Hf7TiMo2Ir6 (C2)

Hf7TiMo2Ir6 was derived from Ti4MoIr3 (I4/mmm) by replacing 87.5% of the Ti by Hf in an ordered pattern.

How was it computed?
VASP relaxed the cell in r2SCAN, with PBE PAW potentials (Ti_sv, Mo_sv, Hf_pv, Ir), a 450 eV cutoff, Gaussian smearing of 0.1 eV. A copy was also relaxed with PBEsol (VASP) and the machine-learned potential MACE-MPA-0.

Computing times, on virtual CPUs of a shared Intel Xeon server
Method | k-points | One run
r2SCAN (VASP) | 8×7×8 | 8.2 min on 16 CPUs
PBEsol (VASP) | 8×7×8 | 5.1 min on 16 CPUs
MACE-MPA-0 | n/a | under 1 s on 1 CPU
One run is the wall time to compute the 16-atom cell from scratch, at fixed geometry with those k-points, plus any analysis of its bands, orbitals and charges, which differs between methods.

The density of states is a broadened average over interpolated bands, and can be 20% or more from the value at the Fermi level itself.

Where are the atoms?
The crystal is monoclinic (C2). Its primitive cell in POSCAR format:
Hf7TiMo2Ir6
1.0
4.6254 4.638 0
4.6034 -4.616 0
-2.3127 -2.319 -6.3896
Hf Ti Mo Ir
7 1 2 6
Direct
0.1249 0.75 0.7498
0.6247 0.25 0.7495
0.3764 0.75 0.2528
0.875 0.25 0.25
0.1242 0.25 0.7484
0.8742 0.75 0.2484
0.3743 0.25 0.2485
0.6286 0.75 0.7572
0.995 0.9966 0.9967
0.5017 0.5034 0.9967
0.9979 0.5011 0.9977
0.4998 0.9989 0.9977
0.2523 0.502 0.4997
0.7474 0.998 0.4997
0.2562 0.9959 0.5036
0.7474 0.5041 0.5036

What does the calculation predict?
Method | Formation energy (eV/atom) | Volume per atom (Å³) | Bulk modulus (GPa) | Density of states within 0.4 eV of E_F (states/eV per atom)
r2SCAN | −0.901 | 17.05 | n/a | 0.41
PBEsol | −0.802 | 16.72 | n/a | 0.46
MACE-MPA-0 | −0.790 | 17.24 | 193 | n/a

It has no band gap in r2SCAN, and the states at the Fermi level are mainly Ir d and Hf d.

What is known of its stability?
At 0 K, MACE-MPA-0 finds no imaginary vibration in a supercell of 64 atoms. Its r2SCAN energy of mixing from Ti4MoIr3 and Hf4MoIr3 in the I4/mmm structure is +11 meV/atom.